Trigonal CdCr2TiO6 from first principles

This crystal was modelled from CdCr2SnO6 (R3) by replacing Sn by Ti.

Our DFT code relaxed the cell in PBEsol, with our DFT code's soft PAW datasets, plane waves to 420 eV, Gaussian smearing of 0.1 eV. A copy was also relaxed with the hybrid HSE06 (our DFT code) and the machine-learned potential SevenNet-0.

Computing times, on virtual CPUs of a shared AMD EPYC server
Method | k-points | One run
PBEsol (our DFT code) | 8×8×8 | 1.8 min on 1 CPU
r2SCAN (our DFT code) | 8×8×8 | 1.7 min on 1 CPU
mTASK (VASP) | 8×8×8 | not given
HSE06 (our DFT code) | 8×8×8 | 2.1 min on 16 CPUs
HSE06 (VASP) | 5×5×5 | not given
SevenNet-0 | n/a | under 1 s on 1 CPU
PBEsol+DMFT (w2dynamics) | 8×8×8 | not given
One run is the wall time to compute the 10-atom cell from scratch, at fixed geometry with those k-points, plus any analysis of its bands, orbitals and charges, which differs between methods. DMFT's k-points and times are for primitive cells, which can have fewer atoms, and one run covers its bands and all the iterations of its loop.

Bulk CdCr2TiO6 was computed with parallel spins. At its relaxed geometry under PBEsol, the lower of two antiparallel starts ends within 15 meV per magnetic atom, so the true order is left open.

The crystal is trigonal (R3). Its primitive cell in JSON:
{"lattice_angstrom": [[2.5618, 1.479, 4.5626], [-2.5618, 1.479, 4.5626], [0.0, -2.9581, 4.5626]], "species": ["O", "O", "O", "O", "O", "O", "Cr", "Cr", "Cd", "Ti"], "fractional": [[0.5372, 0.8785, 0.1814], [0.8785, 0.1814, 0.5372], [0.1814, 0.5372, 0.8785], [0.4307, 0.0682, 0.6273], [0.0682, 0.6273, 0.4307], [0.6273, 0.4307, 0.0682], [0.7802, 0.7802, 0.7802], [0.2749, 0.2749, 0.2749], [0.0005, 0.0005, 0.0005], [0.4808, 0.4808, 0.4808]]}

Property | PBEsol | HSE06 | SevenNet-0
Band gap (eV) | 0.98 | 3.77 | n/a
Formation energy (eV/atom) | −2.110 | −2.323 | n/a
Spin moment per atom (μB) | 0.60 | 0.60 | n/a
Volume per atom (Å³) | 10.37 | 10.52 | 11.06

In PBEsol the valence edge is mainly Cr d; the conduction edge is mainly Ti d and Cr d. Dynamical mean-field theory (PBEsol+DMFT in w2dynamics; U = 5.7 eV and J = 0.7 eV on Cr d; U = 4.6 eV and J = 0.57 eV on Ti d; a static U of 8 eV on O p) describes the paramagnet at 600 K. Such results depend on U and J, and a gap is typically 0.6 eV off. The paramagnet is an insulator, whose states are 79% Cr and Ti d just below the gap and 91% just above. It has a gap of about 2.6 eV and unscreened d moments of up to 2.9 μB.

At 0 K, PBEsol finds no imaginary vibration at the zone centre.